Relaxed structures: Na4Se3S

In Na4Se3S, every Na atom was replaced by Li, K or Rb. Each began in the structure of Na4Se3S, and the atoms and the lattice relaxed within its symmetry.

Na4Se3S (P3m1), relaxed in PBEsol (VASP):
{"group": "P3m1", "cell": {"a": 4.613, "c": 10.43}, "sites": [["Na", "1a", 0, 0, 0.5061], ["Na", "1a", 0, 0, 0.9984], ["Na", "1b", "1/3", "2/3", 0.2532], ["Na", "1c", "2/3", "1/3", 0.7402], ["S", "1b", "1/3", "2/3", 0.6392], ["Se", "1b", "1/3", "2/3", 0.861], ["Se", "1c", "2/3", "1/3", 0.1333], ["Se", "1c", "2/3", "1/3", 0.3687]]}

Na4Se3S (P3m1), relaxed in LDA (GPAW):
{"group": "P3m1", "cell": {"a": 4.515, "c": 10.218}, "sites": [["Na", "1a", 0, 0, 0.5066], ["Na", "1a", 0, 0, 0.9984], ["Na", "1b", "1/3", "2/3", 0.2534], ["Na", "1c", "2/3", "1/3", 0.7396], ["S", "1b", "1/3", "2/3", 0.6369], ["Se", "1b", "1/3", "2/3", 0.8628], ["Se", "1c", "2/3", "1/3", 0.1316], ["Se", "1c", "2/3", "1/3", 0.3706]]}

Na4Se3S (P3m1), relaxed in PBE0 (our DFT code):
{"group": "P3m1", "cell": {"a": 4.633, "c": 10.668}, "sites": [["Na", "1a", 0, 0, 0.5061], ["Na", "1a", 0, 0, 0.998], ["Na", "1b", "1/3", "2/3", 0.2529], ["Na", "1c", "2/3", "1/3", 0.7405], ["S", "1b", "1/3", "2/3", 0.6427], ["Se", "1b", "1/3", "2/3", 0.8571], ["Se", "1c", "2/3", "1/3", 0.1378], ["Se", "1c", "2/3", "1/3", 0.365]]}

Li4Se3S (P3m1), relaxed in HSE06 (our DFT code):
{"group": "P3m1", "cell": {"a": 4.134, "c": 10.04}, "sites": [["Li", "1a", 0, 0, 0.505], ["Li", "1a", 0, 0, 0.9979], ["Li", "1b", "1/3", "2/3", 0.2531], ["Li", "1c", "2/3", "1/3", 0.7372], ["S", "1b", "1/3", "2/3", 0.6383], ["Se", "1b", "1/3", "2/3", 0.8654], ["Se", "1c", "2/3", "1/3", 0.1313], ["Se", "1c", "2/3", "1/3", 0.3717]]}

Li4Se3S (P3m1), relaxed in r2SCAN (our DFT code):
{"group": "P3m1", "cell": {"a": 4.142, "c": 10.078}, "sites": [["Li", "1a", 0, 0, 0.5054], ["Li", "1a", 0, 0, 0.9983], ["Li", "1b", "1/3", "2/3", 0.2533], ["Li", "1c", "2/3", "1/3", 0.7378], ["S", "1b", "1/3", "2/3", 0.6373], ["Se", "1b", "1/3", "2/3", 0.8652], ["Se", "1c", "2/3", "1/3", 0.1308], ["Se", "1c", "2/3", "1/3", 0.3719]]}

Li4Se3S (P3m1), relaxed in MS2 (VASP):
{"group": "P3m1", "cell": {"a": 4.114, "c": 10.023}, "sites": [["Li", "1a", 0, 0, 0.5048], ["Li", "1a", 0, 0, 0.9976], ["Li", "1b", "1/3", "2/3", 0.2531], ["Li", "1c", "2/3", "1/3", 0.7362], ["S", "1b", "1/3", "2/3", 0.6378], ["Se", "1b", "1/3", "2/3", 0.8672], ["Se", "1c", "2/3", "1/3", 0.1304], ["Se", "1c", "2/3", "1/3", 0.373]]}

Li4Se3S (P3m1), relaxed in PBE0 (our DFT code):
{"group": "P3m1", "cell": {"a": 4.134, "c": 10.045}, "sites": [["Li", "1a", 0, 0, 0.5052], ["Li", "1a", 0, 0, 0.9979], ["Li", "1b", "1/3", "2/3", 0.2532], ["Li", "1c", "2/3", "1/3", 0.7372], ["S", "1b", "1/3", "2/3", 0.6383], ["Se", "1b", "1/3", "2/3", 0.8652], ["Se", "1c", "2/3", "1/3", 0.1315], ["Se", "1c", "2/3", "1/3", 0.3716]]}

Li4Se3S (P3m1), relaxed in rev-vdW-DF2 (CP2K):
{"group": "P3m1", "cell": {"a": 4.154, "c": 10.077}, "sites": [["Li", "1a", 0, 0, 0.5053], ["Li", "1a", 0, 0, 0.9978], ["Li", "1b", "1/3", "2/3", 0.2545], ["Li", "1c", "2/3", "1/3", 0.7375], ["S", "1b", "1/3", "2/3", 0.6345], ["Se", "1b", "1/3", "2/3", 0.8679], ["Se", "1c", "2/3", "1/3", 0.1278], ["Se", "1c", "2/3", "1/3", 0.3747]]}

K4Se3S (P3m1), relaxed in PBEsol (VASP):
{"group": "P3m1", "cell": {"a": 5.173, "c": 11.054}, "sites": [["K", "1a", 0, 0, 0.5075], ["K", "1a", 0, 0, 0.9984], ["K", "1b", "1/3", "2/3", 0.254], ["K", "1c", "2/3", "1/3", 0.7392], ["S", "1b", "1/3", "2/3", 0.6447], ["Se", "1b", "1/3", "2/3", 0.8517], ["Se", "1c", "2/3", "1/3", 0.1424], ["Se", "1c", "2/3", "1/3", 0.3622]]}

K4Se3S (P3m1), relaxed in MS2 (VASP):
{"group": "P3m1", "cell": {"a": 5.216, "c": 11.333}, "sites": [["K", "1a", 0, 0, 0.5075], ["K", "1a", 0, 0, 0.9981], ["K", "1b", "1/3", "2/3", 0.2539], ["K", "1c", "2/3", "1/3", 0.7393], ["S", "1b", "1/3", "2/3", 0.6468], ["Se", "1b", "1/3", "2/3", 0.8491], ["Se", "1c", "2/3", "1/3", 0.1454], ["Se", "1c", "2/3", "1/3", 0.3599]]}

K4Se3S (P3m1), relaxed in PBE0 (our DFT code):
{"group": "P3m1", "cell": {"a": 5.226, "c": 11.42}, "sites": [["K", "1a", 0, 0, 0.507], ["K", "1a", 0, 0, 0.9981], ["K", "1b", "1/3", "2/3", 0.2537], ["K", "1c", "2/3", "1/3", 0.7396], ["S", "1b", "1/3", "2/3", 0.6486], ["Se", "1b", "1/3", "2/3", 0.8478], ["Se", "1c", "2/3", "1/3", 0.147], ["Se", "1c", "2/3", "1/3", 0.3582]]}

K4Se3S (P3m1), relaxed in rev-vdW-DF2 (CP2K):
{"group": "P3m1", "cell": {"a": 5.214, "c": 11.114}, "sites": [["K", "1a", 0, 0, 0.5086], ["K", "1a", 0, 0, 0.9984], ["K", "1b", "1/3", "2/3", 0.2547], ["K", "1c", "2/3", "1/3", 0.7382], ["S", "1b", "1/3", "2/3", 0.6424], ["Se", "1b", "1/3", "2/3", 0.8531], ["Se", "1c", "2/3", "1/3", 0.1404], ["Se", "1c", "2/3", "1/3", 0.3642]]}

Rb4Se3S (P3m1), relaxed in PBEsol (VASP):
{"group": "P3m1", "cell": {"a": 5.427, "c": 11.285}, "sites": [["Rb", "1a", 0, 0, 0.508], ["Rb", "1a", 0, 0, 0.9985], ["Rb", "1b", "1/3", "2/3", 0.2553], ["Rb", "1c", "2/3", "1/3", 0.7373], ["S", "1b", "1/3", "2/3", 0.6458], ["Se", "1b", "1/3", "2/3", 0.8481], ["Se", "1c", "2/3", "1/3", 0.1462], ["Se", "1c", "2/3", "1/3", 0.3608]]}

Rb4Se3S (P3m1), relaxed in r2SCAN (our DFT code):
{"group": "P3m1", "cell": {"a": 5.494, "c": 11.408}, "sites": [["Rb", "1a", 0, 0, 0.5087], ["Rb", "1a", 0, 0, 0.9985], ["Rb", "1b", "1/3", "2/3", 0.2565], ["Rb", "1c", "2/3", "1/3", 0.7354], ["S", "1b", "1/3", "2/3", 0.6458], ["Se", "1b", "1/3", "2/3", 0.8462], ["Se", "1c", "2/3", "1/3", 0.1483], ["Se", "1c", "2/3", "1/3", 0.3607]]}

Rb4Se3S (P3m1), relaxed in LDA (GPAW):
{"group": "P3m1", "cell": {"a": 5.328, "c": 10.742}, "sites": [["Rb", "1a", 0, 0, 0.51], ["Rb", "1a", 0, 0, 0.9987], ["Rb", "1b", "1/3", "2/3", 0.2576], ["Rb", "1c", "2/3", "1/3", 0.7336], ["S", "1b", "1/3", "2/3", 0.6398], ["Se", "1b", "1/3", "2/3", 0.8513], ["Se", "1c", "2/3", "1/3", 0.1425], ["Se", "1c", "2/3", "1/3", 0.3665]]}

Rb4Se3S (P3m1), relaxed in MS2 (VASP):
{"group": "P3m1", "cell": {"a": 5.489, "c": 11.59}, "sites": [["Rb", "1a", 0, 0, 0.508], ["Rb", "1a", 0, 0, 0.9982], ["Rb", "1b", "1/3", "2/3", 0.2552], ["Rb", "1c", "2/3", "1/3", 0.7374], ["S", "1b", "1/3", "2/3", 0.6481], ["Se", "1b", "1/3", "2/3", 0.8456], ["Se", "1c", "2/3", "1/3", 0.1491], ["Se", "1c", "2/3", "1/3", 0.3585]]}

Rb4Se3S (P3m1), relaxed in PBE0 (our DFT code):
{"group": "P3m1", "cell": {"a": 5.489, "c": 11.699}, "sites": [["Rb", "1a", 0, 0, 0.5073], ["Rb", "1a", 0, 0, 0.9981], ["Rb", "1b", "1/3", "2/3", 0.2546], ["Rb", "1c", "2/3", "1/3", 0.7383], ["S", "1b", "1/3", "2/3", 0.6503], ["Se", "1b", "1/3", "2/3", 0.8445], ["Se", "1c", "2/3", "1/3", 0.1506], ["Se", "1c", "2/3", "1/3", 0.3564]]}

Rb4Se3S (P3m1), relaxed in rev-vdW-DF2 (CP2K):
{"group": "P3m1", "cell": {"a": 5.51, "c": 11.276}, "sites": [["Rb", "1a", 0, 0, 0.5095], ["Rb", "1a", 0, 0, 0.9987], ["Rb", "1b", "1/3", "2/3", 0.2568], ["Rb", "1c", "2/3", "1/3", 0.7352], ["S", "1b", "1/3", "2/3", 0.6424], ["Se", "1b", "1/3", "2/3", 0.8497], ["Se", "1c", "2/3", "1/3", 0.1438], ["Se", "1c", "2/3", "1/3", 0.3639]]}
